Relaxed structures: WMoS4

In a sheet of WMoS4, every Mo atom was replaced by Zr, Re or Pt. Each began in the structure of WMoS4, and the atoms and the in-plane lattice relaxed within its symmetry.

A sheet of WReS4, unstable to distortion according to a learned potential, relaxed in PBEsol (Quantum ESPRESSO):
6
Lattice="5.625 0 0 0 3.139 0 0 0 16.4472" pbc="T T F"
S 5.2 0 6.504
S 2.371 1.569 6.912
W 4.533 1.569 8.171
Re 1.15 0 8.281
S 3.256 0 9.545
S 0.475 1.569 9.941

A sheet of WPtS4, unstable to distortion according to a learned potential, relaxed in PBEsol (Quantum ESPRESSO):
6
Lattice="5.8871 0 0 0 3.2841 0 0 0 16.4432" pbc="T T F"
S 5.228 0 6.592
S 2.471 1.642 6.97
Pt 1.329 0 8.254
W 4.734 1.642 8.263
S 3.47 0 9.445
S 0.546 1.642 9.817

A sheet of WZrS4, held on the lattice of WMoS4, relaxed in PBEsol (Quantum ESPRESSO):
6
Lattice="5.6482 0 0 0 3.1426 0 0 0 16.6883" pbc="T T F"
S 2.469 1.571 6.713
S 5.148 0 6.763
Zr 1.431 0 8.345
W 4.255 1.571 8.346
S 3.361 0 9.928
S 0.392 1.571 9.978
